Cu2CdSiTe3Se (Cm)

This crystal was modelled from Cu2CdSiS3Se (Cm) by replacing S by Te.

How was it computed?
We optimised the atoms and lattice with plane-wave r2SCAN in our DFT code, keeping the symmetry. We then ran the hybrid HSE06 (our DFT code) on the result. For comparison we relaxed it with PBEsol (our DFT code) and BLYP+U (VASP; U = 4 eV on Cu d).

Computing times, on virtual CPUs of a shared AMD EPYC server
Method | k-points | One run
r2SCAN (our DFT code) | 5×5×5 | 2.5 min on 1 CPU
r2SCAN (GPAW) | 5×5×5 | not given
PBEsol (our DFT code) | 5×5×5 | 1.7 min on 1 CPU
BLYP+U (VASP) | 5×5×5 | not given
r2SCAN+rVV10 (VASP) | 5×5×5 | not given
B3LYP (our DFT code) | 3×3×3 | 98 s on 1 CPU
HSE06 (our DFT code) | 5×5×5 | 2.1 min on 4 CPUs
One run is the wall time to compute the 8-atom cell from scratch, at fixed geometry with those k-points, plus any analysis of its bands, orbitals and charges, which differs between methods.

Spin-orbit coupling is left out of the properties listed below, though the crystal holds Te.

What does the calculation predict?
Band gap (eV): r2SCAN gives 0.66, HSE06 gives 1.22, PBEsol gives 0.29, BLYP+U gives 0.22
Formation energy (eV/atom): r2SCAN gives −0.281, PBEsol gives −0.181
Volume per atom (Å³): r2SCAN gives 26.53, PBEsol gives 25.86, BLYP+U gives 29.50
Bulk modulus (GPa): PBEsol gives 59
Harmonic-mean hole mass (m_e): r2SCAN gives 0.22, HSE06 gives 0.24
Shear modulus (GPa): PBEsol gives 24

In r2SCAN the valence edge is mainly Te p and Cu d.

What is known of its stability?
At 0 K, PBEsol finds no imaginary vibration at the zone centre.

Where are the atoms?
The crystal is monoclinic, Cm (No. 8), with a = 8.537 Å, b = 8.568 Å, c = 7.157 Å, β = 125.8°. Its sites are Si 2a (0.511, 0, 0.502); Te 2a (0.143, 0, 0.237), 4b (0.138, 0.270, 0.779); Cu 4b (0.006, 0.262, 0.022); Se 2a (0.601, 0, 0.250); Cd 2a (0.991, 0, 0.502). Cd has 1 Se at 2.71 and 3 Te at 2.82 to 2.85 Å; Cu has 1 Se at 2.43 and 3 Te at 2.57 to 2.58 Å; Si has 1 Se at 2.33 and 3 Te at 2.54 to 2.55 Å.